Relaxed structures: Cr2AlC

In Cr2AlC, a fraction x of the Al atoms was replaced by Ga. Every composition used one cell of 12 atoms with 3 of these sites, and the atoms and the lattice relaxed.

Cr2AlC (C2/m), spin-polarized, relaxed in PBEsol (our DFT code):
{"group": "C2/m", "cell": {"a": 4.864, "b": 2.809, "c": 6.623, "beta": 104.12}, "sites": [["Al", "2a", 0, 0, 0], ["C", "2d", 0, 0.5, 0.5], ["Cr", "4i", 0.2215, 0, 0.665]]}

Cr2AlC (C2/m), spin-polarized, relaxed in r2SCAN (our DFT code) (doubtful):
{"group": "C2/m", "cell": {"a": 4.909, "b": 2.835, "c": 6.62, "beta": 104.28}, "sites": [["Al", "2a", 0, 0, 0], ["C", "2d", 0, 0.5, 0.5], ["Cr", "4i", 0.2216, 0, 0.6654]]}

Cr2AlC (C2/m), spin-polarized, relaxed in MS-PBEl (VASP) (doubtful):
{"group": "C2/m", "cell": {"a": 4.928, "b": 2.846, "c": 6.632, "beta": 104.3}, "sites": [["Al", "2a", 0, 0, 0], ["C", "2d", 0, 0.5, 0.5], ["Cr", "4i", 0.2215, 0, 0.6652]]}

Cr2AlC (C2/m), spin-polarized, relaxed in HSE06 (our DFT code) (doubtful):
{"group": "C2/m", "cell": {"a": 5.153, "b": 2.975, "c": 6.828, "beta": 104.57}, "sites": [["Al", "2a", 0, 0, 0], ["C", "2d", 0, 0.5, 0.5], ["Cr", "4i", 0.2233, 0, 0.6705]]}

Cr6Al2GaC3 (C2/m), spin-polarized, relaxed in r2SCAN (our DFT code) (doubtful):
{"group": "C2/m", "cell": {"a": 4.935, "b": 8.531, "c": 6.616, "beta": 104.71}, "sites": [["Al", "4g", 0, 0.327, 0], ["C", "2d", 0, 0.5, 0.5], ["C", "4h", 0, 0.1683, 0.5], ["Cr", "4i", 0.2241, 0, 0.6729], ["Cr", "8j", 0.2236, 0.3342, 0.6631], ["Ga", "2a", 0, 0, 0]]}

Cr6Al2GaC3 (C2/m), spin-polarized, relaxed in MS-PBEl (VASP) (doubtful):
{"group": "C2/m", "cell": {"a": 4.952, "b": 8.55, "c": 6.626, "beta": 104.63}, "sites": [["Al", "4g", 0, 0.3283, 0], ["C", "2d", 0, 0.5, 0.5], ["C", "4h", 0, 0.1683, 0.5], ["Cr", "4i", 0.2231, 0, 0.6713], ["Cr", "8j", 0.2238, 0.3344, 0.664], ["Ga", "2a", 0, 0, 0]]}

Cr6Al2GaC3 (C2/m), spin-polarized, relaxed in HSE06 (our DFT code) (doubtful):
{"group": "C2/m", "cell": {"a": 5.161, "b": 8.939, "c": 6.803, "beta": 104.65}, "sites": [["Al", "4g", 0, 0.3333, 0], ["C", "2d", 0, 0.5, 0.5], ["C", "4h", 0, 0.1667, 0.5], ["Cr", "4i", 0.2241, 0, 0.6711], ["Cr", "8j", 0.2235, 0.3331, 0.6713], ["Ga", "2a", 0, 0, 0]]}

Cr6AlGa2C3 (C2/m), spin-polarized, relaxed in r2SCAN (our DFT code) (doubtful):
{"group": "C2/m", "cell": {"a": 5.005, "b": 8.605, "c": 6.684, "beta": 105.17}, "sites": [["Al", "2a", 0, 0, 0], ["C", "2d", 0, 0.5, 0.5], ["C", "4h", 0, 0.167, 0.5], ["Cr", "4i", 0.22, 0, 0.6649], ["Cr", "8j", 0.2251, 0.3335, 0.6735], ["Ga", "4g", 0, 0.3407, 0]]}

Cr2GaC (C2/m), spin-polarized, relaxed in PBEsol (our DFT code):
{"group": "C2/m", "cell": {"a": 4.914, "b": 2.838, "c": 6.494, "beta": 104.55}, "sites": [["C", "2d", 0, 0.5, 0.5], ["Cr", "4i", 0.2217, 0, 0.6659], ["Ga", "2a", 0, 0, 0]]}

Cr2GaC (C2/m), spin-polarized, relaxed in HSE06 (our DFT code) (doubtful):
{"group": "C2/m", "cell": {"a": 5.179, "b": 2.99, "c": 6.738, "beta": 104.83}, "sites": [["C", "2d", 0, 0.5, 0.5], ["Cr", "4i", 0.2242, 0, 0.6728], ["Ga", "2a", 0, 0, 0]]}
